Relaxed structures: Ca3GeO

In Ca3GeO, one O atom in 8 was replaced by C or Si. All runs used one cell of 40 atoms, in which the atoms and the lattice relaxed.

Ca3GeO (Pm-3m), relaxed in r2SCAN+D3(BJ):
{"group": "Pm-3m", "cell": {"a": 4.677}, "sites": [["Ca", "3c", 0, 0.5, 0.5], ["Ge", "1a", 0, 0, 0], ["O", "1b", 0.5, 0.5, 0.5]]}

Ca3GeO (Pm-3m), relaxed in HISS:
{"group": "Pm-3m", "cell": {"a": 4.707}, "sites": [["Ca", "3c", 0, 0.5, 0.5], ["Ge", "1a", 0, 0, 0], ["O", "1b", 0.5, 0.5, 0.5]]}

C substituting for O in Ca3GeO (Pm-3m), 1 in 8, spin-polarized, relaxed in r2SCAN:
{"group": "Pm-3m", "cell": {"a": 9.466}, "sites": [["C", "1a", 0, 0, 0], ["Ca", "6e", 0, 0, 0.2499], ["Ca", "6f", 0.2509, 0.5, 0.5], ["Ca", "12h", 0, 0.25, 0.5], ["Ge", "8g", 0.2537, 0.2537, 0.2537], ["O", "1b", 0.5, 0.5, 0.5], ["O", "3c", 0, 0.5, 0.5], ["O", "3d", 0, 0, 0.5]]}

C substituting for O in Ca3GeO (Pm-3m), 1 in 8, spin-polarized, relaxed in PBEsol:
{"group": "Pm-3m", "cell": {"a": 9.397}, "sites": [["C", "1a", 0, 0, 0], ["Ca", "6e", 0, 0, 0.2495], ["Ca", "6f", 0.2509, 0.5, 0.5], ["Ca", "12h", 0, 0.2499, 0.5], ["Ge", "8g", 0.2539, 0.2539, 0.2539], ["O", "1b", 0.5, 0.5, 0.5], ["O", "3c", 0, 0.5, 0.5], ["O", "3d", 0, 0, 0.5]]}

C substituting for O in Ca3GeO (Pm-3m), 1 in 8, spin-polarized, relaxed in HSE06:
{"group": "Pm-3m", "cell": {"a": 9.495}, "sites": [["C", "1a", 0, 0, 0], ["Ca", "6e", 0, 0, 0.2496], ["Ca", "6f", 0.251, 0.5, 0.5], ["Ca", "12h", 0, 0.25, 0.5], ["Ge", "8g", 0.2538, 0.2538, 0.2538], ["O", "1b", 0.5, 0.5, 0.5], ["O", "3c", 0, 0.5, 0.5], ["O", "3d", 0, 0, 0.5]]}

Si substituting for O in Ca3GeO (Pm-3m), 1 in 8, spin-polarized, relaxed in r2SCAN:
{"group": "Pm-3m", "cell": {"a": 9.605}, "sites": [["Ca", "6e", 0, 0, 0.2691], ["Ca", "6f", 0.2524, 0.5, 0.5], ["Ca", "12h", 0, 0.2537, 0.5], ["Ge", "8g", 0.254, 0.254, 0.254], ["O", "1b", 0.5, 0.5, 0.5], ["O", "3c", 0, 0.5, 0.5], ["O", "3d", 0, 0, 0.5], ["Si", "1a", 0, 0, 0]]}

Si substituting for O in Ca3GeO (Pm-3m), 1 in 8, spin-polarized, relaxed in PBEsol:
{"group": "Pm-3m", "cell": {"a": 9.534}, "sites": [["Ca", "6e", 0, 0, 0.269], ["Ca", "6f", 0.2522, 0.5, 0.5], ["Ca", "12h", 0, 0.2536, 0.5], ["Ge", "8g", 0.2535, 0.2535, 0.2535], ["O", "1b", 0.5, 0.5, 0.5], ["O", "3c", 0, 0.5, 0.5], ["O", "3d", 0, 0, 0.5], ["Si", "1a", 0, 0, 0]]}

Si substituting for O in Ca3GeO (Pm-3m), 1 in 8, spin-polarized, relaxed in r2SCAN+D3(BJ):
{"group": "Pm-3m", "cell": {"a": 9.545}, "sites": [["Ca", "6e", 0, 0, 0.269], ["Ca", "6f", 0.2522, 0.5, 0.5], ["Ca", "12h", 0, 0.2535, 0.5], ["Ge", "8g", 0.2537, 0.2537, 0.2537], ["O", "1b", 0.5, 0.5, 0.5], ["O", "3c", 0, 0.5, 0.5], ["O", "3d", 0, 0, 0.5], ["Si", "1a", 0, 0, 0]]}

Si substituting for O in Ca3GeO (Pm-3m), 1 in 8, spin-polarized, relaxed in HSE06:
{"group": "Pm-3m", "cell": {"a": 9.636}, "sites": [["Ca", "6e", 0, 0, 0.2695], ["Ca", "6f", 0.2527, 0.5, 0.5], ["Ca", "12h", 0, 0.254, 0.5], ["Ge", "8g", 0.254, 0.254, 0.254], ["O", "1b", 0.5, 0.5, 0.5], ["O", "3c", 0, 0.5, 0.5], ["O", "3d", 0, 0, 0.5], ["Si", "1a", 0, 0, 0]]}

Si substituting for O in Ca3GeO (Pm-3m), 1 in 8, spin-polarized, relaxed in HISS:
{"group": "Pm-3m", "cell": {"a": 9.621}, "sites": [["Ca", "6e", 0, 0, 0.2695], ["Ca", "6f", 0.2528, 0.5, 0.5], ["Ca", "12h", 0, 0.254, 0.5], ["Ge", "8g", 0.2541, 0.2541, 0.2541], ["O", "1b", 0.5, 0.5, 0.5], ["O", "3c", 0, 0.5, 0.5], ["O", "3d", 0, 0, 0.5], ["Si", "1a", 0, 0, 0]]}
